Relaxed structures: BaPbSn2O6

One point defect at a time was put into BaPbSn2O6: O vacancy (2-fold site); Sn vacancy; Pb-on-Sn antisite. The perfect cell has 30 atoms. Its lattice was held, and the atoms relaxed.

BaPbSn2O6 (Amm2), relaxed in PBEsol (VASP):
{"group": "Amm2", "cell": {"a": 8.205, "b": 5.802, "c": 5.839}, "sites": [["Ba", "2a", 0, 0, 0.9982], ["O", "2a", 0, 0, 0.4979], ["O", "2b", 0.5, 0, 0.4671], ["O", "8f", 0.2507, 0.2399, 0.2358], ["Pb", "2b", 0.5, 0, 0.0521], ["Sn", "4c", 0.2513, 0, 0.5007]]}

A neutral O vacancy (2-fold site) in BaPbSn2O6 (Amm2), 30-atom cell, relaxed in PBEsol (VASP):
{"group": "Amm2", "cell": {"a": 8.205, "b": 17.406, "c": 5.839}, "sites": [["Ba", "2a", 0, 0, 0.9994], ["Ba", "4d", 0, 0.1642, 0.5061], ["O", "2a", 0, 0, 0.4757], ["O", "4d", 0, 0.1605, 0.0219], ["O", "4e", 0.5, 0.1799, 0.0223], ["O", "8f", 0.241, 0.2425, 0.2775], ["O", "8f", 0.2421, 0.0857, 0.7495], ["O", "8f", 0.281, 0.0813, 0.242], ["Pb", "2b", 0.5, 0, 0.0243], ["Pb", "4e", 0.5, 0.1729, 0.4495], ["Sn", "4c", 0.264, 0, 0.5069], ["Sn", "8f", 0.2503, 0.1673, 0.9997]]}

A neutral Sn vacancy in BaPbSn2O6 (Amm2), 30-atom cell, relaxed in PBEsol (VASP):
29
Lattice="0 0 -5.839 -8.2052 0 0 0 8.7032 2.9195" pbc="T T T"
Pb -4.348 0 -5.39
O -2.355 1.465 -4.603
O -5.627 1.973 -4.136
O -4.06 5.262 -3.433
Sn -2.138 0 -3.108
O -4.147 0 -2.954
Ba -0.06 2.677 -3.01
Sn -2.058 5.666 -2.972
O -0.196 0 -2.92
Sn -6.104 5.598 -2.876
O -8.154 6.106 -2.881
Pb -4.458 2.201 -2.398
O -6.283 3.881 -1.897
O -2.39 1.65 -1.722
O -2.355 7.239 -1.683
O -1.565 4.367 -1.501
O -5.627 6.73 -1.217
O -5.906 1.393 -1.034
O -4.06 3.441 -0.513
Ba -8.066 0 -0.236
Sn -2.058 3.037 -0.053
Ba -0.06 6.027 -0.09
O -8.154 2.597 0.038
Sn -6.104 3.105 0.044
Pb -4.458 6.503 0.522
O -6.283 4.822 1.023
O -2.39 7.053 1.197
O -1.565 4.336 1.419
O -5.906 7.31 1.885

A neutral Pb-on-Sn antisite in BaPbSn2O6 (Amm2), 30-atom cell, relaxed in PBEsol (VASP):
30
Lattice="0 0 -5.839 -8.2052 0 0 0 8.7032 2.9195" pbc="T T T"
Ba -0.054 0 -5.822
Pb -4.205 0 -5.588
O -6.115 1.327 -4.632
O -1.995 1.421 -4.424
O -6.292 4.236 -4.272
O -4.059 0 -3.24
O -4.095 5.602 -3.082
O -0.007 5.903 -2.994
Pb -6.136 0 -2.906
Sn -2.084 0 -2.911
Ba -0.026 2.915 -2.91
Sn -6.149 5.748 -2.91
Sn -2.057 5.804 -2.903
O -0.054 0 -2.778
Pb -4.024 2.916 -2.636
O -6.115 7.377 -1.712
O -6.017 1.68 -1.625
O -2.197 1.509 -1.526
O -1.961 4.299 -1.526
O -1.995 7.282 -1.505
O -6.292 4.467 -1.353
O -4.095 3.101 -0.162
O -0.007 2.8 -0.075
Sn -2.057 2.9 0.017
Sn -6.149 2.955 0.01
Ba -0.026 5.789 0.009
Pb -4.024 5.787 0.283
O -6.017 7.023 1.295
O -1.961 4.404 1.393
O -2.197 7.194 1.393
